Relaxed structures: C6Al2Cl10N2S4

In C6Al2Cl10N2S4, every S atom was replaced by Se or Te. Each began in the structure of C6Al2Cl10N2S4, and the atoms and the lattice relaxed within its symmetry.

C6Al2Cl10N2Se4 (P-1), relaxed in rVV10:
{"group": "P-1", "cell": {"a": 6.937, "b": 7.298, "c": 11.928, "alpha": 105.86, "beta": 102.34, "gamma": 99.16}, "sites": [["Al", "2i", 0.2984, 0.7998, 0.1915], ["C", "2i", 0.0107, 0.6134, 0.6181], ["C", "2i", 0.1546, 0.3987, 0.4748], ["C", "2i", 0.1706, 0.5131, 0.5963], ["Cl", "2i", 0.0489, 0.7956, 0.2717], ["Cl", "2i", 0.2582, 0.97, 0.065], ["Cl", "2i", 0.2845, 0.5037, 0.0803], ["Cl", "2i", 0.3372, 0.2735, 0.4442], ["Cl", "2i", 0.415, 0.0586, 0.6774], ["N", "2i", 0.33, 0.5229, 0.6859], ["Se", "2i", 0.0349, 0.7611, 0.7796], ["Se", "2i", 0.3358, 0.658, 0.8342]]}

C6Al2Cl10N2Se4 (P-1), relaxed in r2SCAN+rVV10:
{"group": "P-1", "cell": {"a": 7.009, "b": 7.265, "c": 11.787, "alpha": 105.63, "beta": 101.91, "gamma": 99.34}, "sites": [["Al", "2i", 0.2988, 0.8004, 0.1923], ["C", "2i", 0.0121, 0.6134, 0.6185], ["C", "2i", 0.1525, 0.3994, 0.4732], ["C", "2i", 0.1689, 0.5137, 0.5951], ["Cl", "2i", 0.0545, 0.7941, 0.2744], ["Cl", "2i", 0.2581, 0.9691, 0.0653], ["Cl", "2i", 0.2894, 0.5063, 0.0839], ["Cl", "2i", 0.3314, 0.2767, 0.4409], ["Cl", "2i", 0.4204, 0.0571, 0.6776], ["N", "2i", 0.3256, 0.5243, 0.6844], ["Se", "2i", 0.0395, 0.7592, 0.7797], ["Se", "2i", 0.3318, 0.6589, 0.8312]]}

C6Al2Cl10N2Te4 (P-1), relaxed in rVV10:
{"group": "P-1", "cell": {"a": 6.449, "b": 8.413, "c": 11.176, "alpha": 82.19, "beta": 89.76, "gamma": 79.2}, "sites": [["Al", "2i", 0.1148, 0.3711, 0.7948], ["C", "2i", 0.3328, 0.9135, 0.4961], ["C", "2i", 0.3762, 0.0124, 0.3937], ["C", "2i", 0.4517, 0.8973, 0.6075], ["Cl", "2i", 0.1348, 0.8009, 0.4912], ["Cl", "2i", 0.1961, 0.1343, 0.9124], ["Cl", "2i", 0.1998, 0.5466, 0.9035], ["Cl", "2i", 0.2233, 0.584, 0.2356], ["Cl", "2i", 0.277, 0.362, 0.6286], ["N", "2i", 0.3937, 0.8023, 0.7022], ["Te", "2i", 0.192, 0.0286, 0.2358], ["Te", "2i", 0.4502, 0.2337, 0.1427]]}

C6Al2Cl10N2Te4 (P-1), relaxed in r2SCAN+rVV10:
{"group": "P-1", "cell": {"a": 6.411, "b": 8.483, "c": 11.15, "alpha": 81.94, "beta": 89.3, "gamma": 78.76}, "sites": [["Al", "2i", 0.1121, 0.3656, 0.7981], ["C", "2i", 0.3342, 0.9138, 0.4958], ["C", "2i", 0.3769, 0.0136, 0.3942], ["C", "2i", 0.4531, 0.8962, 0.6064], ["Cl", "2i", 0.1396, 0.8024, 0.4899], ["Cl", "2i", 0.1975, 0.1345, 0.9168], ["Cl", "2i", 0.1984, 0.5438, 0.8982], ["Cl", "2i", 0.2265, 0.5906, 0.2281], ["Cl", "2i", 0.2697, 0.3525, 0.6308], ["N", "2i", 0.3983, 0.7999, 0.7004], ["Te", "2i", 0.1988, 0.0308, 0.2372], ["Te", "2i", 0.4486, 0.2357, 0.1472]]}
